Relaxed structures: ThSb2

Films of ThSb2 with (100) faces were cut to different thicknesses. Each has the bulk's composition, and bare surfaces. The in-plane lattice was held at the bulk's, and all atoms relaxed.

The (100) surface of ThSb2 (P4/nmm), 4.4 Å film, relaxed in r2SCAN:
6
Lattice="4.413 0 0 0 9.1808 0 0 0 15.183" pbc="T T F"
Sb 0 4.826 5.695
Sb 2.206 0.421 6.708
Th 2.206 6.348 7.153
Th 0 2.833 8.03
Sb 0 8.76 8.475
Sb 2.206 4.355 9.488

The (100) surface of ThSb2 (P4/nmm), 4.4 Å film, relaxed in PBEsol:
6
Lattice="4.3727 0 0 0 8.9594 0 0 0 15.183" pbc="T T F"
Sb 0 4.545 5.719
Sb 2.186 0.502 6.761
Th 2.186 6.207 7.027
Th 0 2.753 8.156
Sb 0 8.457 8.422
Sb 2.186 4.414 9.464

The (100) surface of ThSb2 (P4/nmm), 6.5 Å film, relaxed in r2SCAN:
9
Lattice="4.413 0 0 0 9.1808 0 0 0 17.3659" pbc="T T F"
Sb 2.206 0.158 6.454
Sb 0 5.627 6.563
Th 0 2.539 6.656
Sb 0 0.041 8.683
Sb 2.206 3.394 8.683
Th 2.206 6.673 8.683
Th 0 2.539 10.71
Sb 0 5.627 10.803
Sb 2.206 0.158 10.912

The (100) surface of ThSb2 (P4/nmm), 6.5 Å film, relaxed in PBEsol:
9
Lattice="4.3727 0 0 0 8.9594 0 0 0 17.3659" pbc="T T F"
Sb 2.186 0.116 6.486
Sb 0 5.549 6.562
Th 0 2.494 6.661
Sb 0 0.021 8.683
Sb 2.186 3.278 8.683
Th 2.186 6.495 8.683
Th 0 2.494 10.705
Sb 0 5.549 10.803
Sb 2.186 0.116 10.88

The (100) surface of ThSb2 (P4/nmm), 8.7 Å film, relaxed in r2SCAN:
12
Lattice="4.413 0 0 0 9.1808 0 0 0 19.5489" pbc="T T F"
Sb 0 5.953 5.982
Sb 2.206 0.829 6.559
Th 0 3.185 7.282
Th 2.206 6.967 7.988
Sb 0 0.242 8.695
Sb 2.206 3.388 9.48
Sb 0 5.793 10.069
Sb 2.206 8.938 10.854
Th 0 2.214 11.561
Th 2.206 5.996 12.267
Sb 0 8.352 12.99
Sb 2.206 3.228 13.567

The (100) surface of ThSb2 (P4/nmm), 8.7 Å film, relaxed in PBEsol:
12
Lattice="4.3727 0 0 0 8.9594 0 0 0 19.5489" pbc="T T F"
Sb 0 5.938 5.943
Sb 2.186 0.876 6.665
Th 0 3.259 7.374
Th 2.186 6.813 8.001
Sb 0 0.271 8.709
Sb 2.186 3.369 9.564
Sb 0 5.59 9.984
Sb 2.186 8.688 10.84
Th 0 2.146 11.548
Th 2.186 5.7 12.175
Sb 0 8.083 12.883
Sb 2.186 3.022 13.605

The (100) surface of ThSb2 (P4/nmm), 10.9 Å film, relaxed in r2SCAN:
15
Lattice="4.413 0 0 0 9.1808 0 0 0 21.7318" pbc="T T F"
Sb 2.206 0.148 6.432
Sb 0 5.687 6.421
Th 0 2.659 6.752
Th 2.206 6.612 8.55
Sb 0 9.176 8.561
Sb 2.206 3.385 8.787
Th 0 2.43 10.866
Sb 0 5.788 10.866
Sb 2.206 9.109 10.866
Sb 2.206 3.385 12.945
Th 2.206 6.612 13.182
Sb 0 9.176 13.171
Th 0 2.659 14.98
Sb 2.206 0.148 15.299
Sb 0 5.687 15.311

The (100) surface of ThSb2 (P4/nmm), 10.9 Å film, relaxed in PBEsol:
15
Lattice="4.3727 0 0 0 8.9594 0 0 0 21.7318" pbc="T T F"
Sb 2.186 0.105 6.484
Sb 0 5.611 6.455
Th 0 2.601 6.771
Th 2.186 6.451 8.584
Sb 0 8.945 8.6
Sb 2.186 3.27 8.802
Th 0 2.389 10.866
Sb 0 5.669 10.866
Sb 2.186 8.884 10.866
Sb 2.186 3.27 12.93
Th 2.186 6.451 13.148
Sb 0 8.945 13.132
Th 0 2.601 14.961
Sb 2.186 0.105 15.248
Sb 0 5.611 15.276
